Relaxed structures: TiZrS4

Biaxial strain was applied to TiZrS4 in the (0001) plane. Positive strain is tensile. The atoms and the rest of the lattice relaxed, so that the only stress is the imposed one.

TiZrS4 (P-3m1), relaxed in LDA (SIESTA):
{"group": "P-3m1", "cell": {"a": 3.467, "c": 21.904}, "sites": [["S", "2d", "1/3", "2/3", 0.1827], ["S", "2d", "1/3", "2/3", 0.4401], ["S", "2d", "1/3", "2/3", 0.6985], ["S", "2d", "1/3", "2/3", 0.9413], ["Ti", "2c", 0, 0, 0.1208], ["Zr", "2c", 0, 0, 0.3709]]}

TiZrS4 (P-3m1), -2.4% biaxial strain in the (0001) plane, relaxed in r2SCAN+D3(BJ) (VASP):
{"group": "P-3m1", "cell": {"a": 3.463, "c": 23.216}, "sites": [["S", "2d", "1/3", "2/3", 0.1811], ["S", "2d", "1/3", "2/3", 0.4377], ["S", "2d", "1/3", "2/3", 0.6944], ["S", "2d", "1/3", "2/3", 0.9379], ["Ti", "2c", 0, 0, 0.1216], ["Zr", "2c", 0, 0, 0.3716]]}

TiZrS4 (P-3m1), -2.4% biaxial strain in the (0001) plane, relaxed in PBE+D3(BJ) (GPAW):
{"group": "P-3m1", "cell": {"a": 3.425, "c": 22.501}, "sites": [["S", "2d", "1/3", "2/3", 0.1839], ["S", "2d", "1/3", "2/3", 0.4406], ["S", "2d", "1/3", "2/3", 0.6976], ["S", "2d", "1/3", "2/3", 0.941], ["Ti", "2c", 0, 0, 0.1215], ["Zr", "2c", 0, 0, 0.3715]]}

TiZrS4 (P-3m1), -2.4% biaxial strain in the (0001) plane, relaxed in LDA (SIESTA):
{"group": "P-3m1", "cell": {"a": 3.384, "c": 22.124}, "sites": [["S", "2d", "1/3", "2/3", 0.184], ["S", "2d", "1/3", "2/3", 0.4415], ["S", "2d", "1/3", "2/3", 0.6993], ["S", "2d", "1/3", "2/3", 0.942], ["Ti", "2c", 0, 0, 0.121], ["Zr", "2c", 0, 0, 0.3711]]}

TiZrS4 (P-3m1), -1.2% biaxial strain in the (0001) plane, relaxed in r2SCAN+D3(BJ) (VASP):
{"group": "P-3m1", "cell": {"a": 3.506, "c": 23.104}, "sites": [["S", "2d", "1/3", "2/3", 0.1804], ["S", "2d", "1/3", "2/3", 0.4371], ["S", "2d", "1/3", "2/3", 0.6941], ["S", "2d", "1/3", "2/3", 0.9376], ["Ti", "2c", 0, 0, 0.1214], ["Zr", "2c", 0, 0, 0.3715]]}

TiZrS4 (P-3m1), -1.2% biaxial strain in the (0001) plane, relaxed in PBE+D3(BJ) (GPAW):
{"group": "P-3m1", "cell": {"a": 3.467, "c": 22.416}, "sites": [["S", "2d", "1/3", "2/3", 0.1831], ["S", "2d", "1/3", "2/3", 0.4398], ["S", "2d", "1/3", "2/3", 0.6971], ["S", "2d", "1/3", "2/3", 0.9405], ["Ti", "2c", 0, 0, 0.1213], ["Zr", "2c", 0, 0, 0.3714]]}

TiZrS4 (P-3m1), -1.2% biaxial strain in the (0001) plane, relaxed in LDA (SIESTA):
{"group": "P-3m1", "cell": {"a": 3.426, "c": 21.988}, "sites": [["S", "2d", "1/3", "2/3", 0.1832], ["S", "2d", "1/3", "2/3", 0.4407], ["S", "2d", "1/3", "2/3", 0.6992], ["S", "2d", "1/3", "2/3", 0.9419], ["Ti", "2c", 0, 0, 0.1208], ["Zr", "2c", 0, 0, 0.3708]]}

TiZrS4 (P-3m1), +1.2% biaxial strain in the (0001) plane, relaxed in r2SCAN+D3(BJ) (VASP):
{"group": "P-3m1", "cell": {"a": 3.591, "c": 22.865}, "sites": [["S", "2d", "1/3", "2/3", 0.1792], ["S", "2d", "1/3", "2/3", 0.4359], ["S", "2d", "1/3", "2/3", 0.6933], ["S", "2d", "1/3", "2/3", 0.9369], ["Ti", "2c", 0, 0, 0.1212], ["Zr", "2c", 0, 0, 0.3713]]}

TiZrS4 (P-3m1), +1.2% biaxial strain in the (0001) plane, relaxed in PBE+D3(BJ) (GPAW):
{"group": "P-3m1", "cell": {"a": 3.551, "c": 22.27}, "sites": [["S", "2d", "1/3", "2/3", 0.1816], ["S", "2d", "1/3", "2/3", 0.4383], ["S", "2d", "1/3", "2/3", 0.696], ["S", "2d", "1/3", "2/3", 0.9395], ["Ti", "2c", 0, 0, 0.1211], ["Zr", "2c", 0, 0, 0.3712]]}

TiZrS4 (P-3m1), +1.2% biaxial strain in the (0001) plane, relaxed in LDA (SIESTA):
{"group": "P-3m1", "cell": {"a": 3.509, "c": 21.816}, "sites": [["S", "2d", "1/3", "2/3", 0.182], ["S", "2d", "1/3", "2/3", 0.4394], ["S", "2d", "1/3", "2/3", 0.6979], ["S", "2d", "1/3", "2/3", 0.9408], ["Ti", "2c", 0, 0, 0.1207], ["Zr", "2c", 0, 0, 0.3708]]}

TiZrS4 (P-3m1), +2.4% biaxial strain in the (0001) plane, relaxed in r2SCAN+D3(BJ) (VASP):
{"group": "P-3m1", "cell": {"a": 3.633, "c": 22.729}, "sites": [["S", "2d", "1/3", "2/3", 0.1787], ["S", "2d", "1/3", "2/3", 0.4353], ["S", "2d", "1/3", "2/3", 0.693], ["S", "2d", "1/3", "2/3", 0.9365], ["Ti", "2c", 0, 0, 0.1211], ["Zr", "2c", 0, 0, 0.3712]]}

TiZrS4 (P-3m1), +2.4% biaxial strain in the (0001) plane, relaxed in PBE+D3(BJ) (GPAW):
{"group": "P-3m1", "cell": {"a": 3.593, "c": 22.159}, "sites": [["S", "2d", "1/3", "2/3", 0.1809], ["S", "2d", "1/3", "2/3", 0.4377], ["S", "2d", "1/3", "2/3", 0.6956], ["S", "2d", "1/3", "2/3", 0.9391], ["Ti", "2c", 0, 0, 0.121], ["Zr", "2c", 0, 0, 0.3711]]}

TiZrS4 (P-3m1), +2.4% biaxial strain in the (0001) plane, relaxed in LDA (SIESTA):
{"group": "P-3m1", "cell": {"a": 3.55, "c": 21.726}, "sites": [["S", "2d", "1/3", "2/3", 0.1813], ["S", "2d", "1/3", "2/3", 0.4388], ["S", "2d", "1/3", "2/3", 0.6973], ["S", "2d", "1/3", "2/3", 0.9402], ["Ti", "2c", 0, 0, 0.1206], ["Zr", "2c", 0, 0, 0.3708]]}

TiZrS4 (P-3m1), +2.4% biaxial strain in the (0001) plane, other dimensions held, relaxed in r2SCAN+D3(BJ) (VASP):
{"group": "P-3m1", "cell": {"a": 3.633, "c": 22.991}, "sites": [["S", "2d", "1/3", "2/3", 0.1781], ["S", "2d", "1/3", "2/3", 0.4347], ["S", "2d", "1/3", "2/3", 0.6922], ["S", "2d", "1/3", "2/3", 0.936], ["Ti", "2c", 0, 0, 0.1211], ["Zr", "2c", 0, 0, 0.3713]]}

TiZrS4 (P-3m1), +2.4% biaxial strain in the (0001) plane, other dimensions held, relaxed in PBE+D3(BJ) (GPAW):
{"group": "P-3m1", "cell": {"a": 3.593, "c": 22.352}, "sites": [["S", "2d", "1/3", "2/3", 0.1805], ["S", "2d", "1/3", "2/3", 0.4372], ["S", "2d", "1/3", "2/3", 0.6951], ["S", "2d", "1/3", "2/3", 0.9387], ["Ti", "2c", 0, 0, 0.121], ["Zr", "2c", 0, 0, 0.3711]]}

TiZrS4 (P-3m1), +2.4% biaxial strain in the (0001) plane, other dimensions held, relaxed in LDA (SIESTA):
{"group": "P-3m1", "cell": {"a": 3.55, "c": 21.903}, "sites": [["S", "2d", "1/3", "2/3", 0.1807], ["S", "2d", "1/3", "2/3", 0.438], ["S", "2d", "1/3", "2/3", 0.6971], ["S", "2d", "1/3", "2/3", 0.94], ["Ti", "2c", 0, 0, 0.1204], ["Zr", "2c", 0, 0, 0.3705]]}
